Relaxed structures: Cd2SeTe

Films of Cd2SeTe with (11-20) faces were cut to different thicknesses. Each has the bulk's composition, and bare surfaces. The in-plane lattice was held at the bulk's, and all atoms relaxed.

The (11-20) surface of Cd2SeTe (P3m1), 11.3 Å film, relaxed in PBE (GPAW):
20
Lattice="7.3937 0 0 0 7.8254 0 0 0 22.0644" pbc="T T F"
Te 2.755 3.736 6.172
Se 6.484 6.584 6.535
Cd 3.986 6.062 6.992
Cd 0.226 4.319 7.149
Cd 3.706 2.691 8.625
Te 2.693 0.026 8.715
Se 6.412 2.623 8.818
Cd 7.199 7.821 8.775
Te 2.711 3.901 11.032
Cd 7.222 3.941 11.032
Se 6.399 6.545 11.032
Cd 3.698 6.573 11.032
Se 6.412 2.623 13.246
Te 2.693 0.026 13.349
Cd 7.199 7.821 13.29
Cd 3.706 2.691 13.44
Cd 0.226 4.319 14.916
Cd 3.986 6.062 15.073
Se 6.484 6.584 15.529
Te 2.755 3.736 15.893
